Relaxed structures: Mn3Pt

A uniaxial stress strained Mn3Pt along [100]. Positive strain is tensile. The atoms and the rest of the lattice relaxed, so that the only stress is the imposed one.

Mn3Pt (P-4m2), -1.6% uniaxial strain along [100], spin-polarized, relaxed in PBEsol (VASP):
{"group": "Pmm2", "cell": {"a": 3.604, "b": 3.687, "c": 7.547}, "sites": [["Mn", "1b", 0, 0.5, 0.2599], ["Mn", "1b", 0, 0.5, 0.7599], ["Mn", "1c", 0.5, 0, 0.2405], ["Mn", "1c", 0.5, 0, 0.7405], ["Mn", "1d", 0.5, 0.5, 0.0004], ["Mn", "1d", 0.5, 0.5, 0.5002], ["Pt", "1a", 0, 0, 0.4993], ["Pt", "1a", 0, 0, 0.9993]]}

Mn3Pt (P-4m2), -0.8% uniaxial strain along [100], spin-polarized, relaxed in PBEsol (VASP):
{"group": "Pmm2", "cell": {"a": 3.633, "b": 3.674, "c": 3.761}, "sites": [["Mn", "1b", 0, 0.5, 0.5194], ["Mn", "1c", 0.5, 0, 0.4811], ["Mn", "1d", 0.5, 0.5, 0.0002], ["Pt", "1a", 0, 0, 0.9993]]}

Mn3Pt (P-4m2), +0.8% uniaxial strain along [100], spin-polarized, relaxed in PBEsol (VASP):
{"group": "Pmm2", "cell": {"a": 3.651, "b": 3.692, "c": 3.745}, "sites": [["Mn", "1b", 0, 0.5, 0.5193], ["Mn", "1c", 0.5, 0, 0.4813], ["Mn", "1d", 0.5, 0.5, 0.0001], ["Pt", "1a", 0, 0, 0.9994]]}

Mn3Pt (P-4m2), +1.6% uniaxial strain along [100], spin-polarized, relaxed in PBEsol (VASP):
{"group": "Pmm2", "cell": {"a": 3.639, "b": 3.721, "c": 3.742}, "sites": [["Mn", "1b", 0, 0.5, 0.5198], ["Mn", "1c", 0.5, 0, 0.4815], ["Mn", "1d", 0.5, 0.5, 0], ["Pt", "1a", 0, 0, 0.9987]]}

Mn3Pt (P-4m2), +1.6% uniaxial strain along [100], other dimensions held, spin-polarized, relaxed in PBEsol (VASP):
{"group": "Pmm2", "cell": {"a": 3.662, "b": 3.721, "c": 3.752}, "sites": [["Mn", "1b", 0, 0.5, 0.5202], ["Mn", "1c", 0.5, 0, 0.481], ["Mn", "1d", 0.5, 0.5, 0.9997], ["Pt", "1a", 0, 0, 0.9991]]}
